Relaxed structures: MoCo2Ni

In MoCo2Ni, every Ni atom was replaced by Ti, Cu or Pt. Each began in the structure of MoCo2Ni, and the atoms and the lattice relaxed within its symmetry.

MoCo2Pt (I4/mmm), spin-polarized, relaxed in PBEsol (VASP):
{"group": "I4/mmm", "cell": {"a": 3.751, "c": 7.108}, "sites": [["Co", "4d", 0, 0.5, 0.25], ["Mo", "2a", 0, 0, 0], ["Pt", "2b", 0, 0, 0.5]]}

MoCo2Pt (I4/mmm), held on the lattice of MoCo2Ni, spin-polarized, relaxed in PBEsol (VASP):
{"group": "I4/mmm", "cell": {"a": 3.592, "c": 6.967}, "sites": [["Co", "4d", 0, 0.5, 0.25], ["Mo", "2a", 0, 0, 0], ["Pt", "2b", 0, 0, 0.5]]}
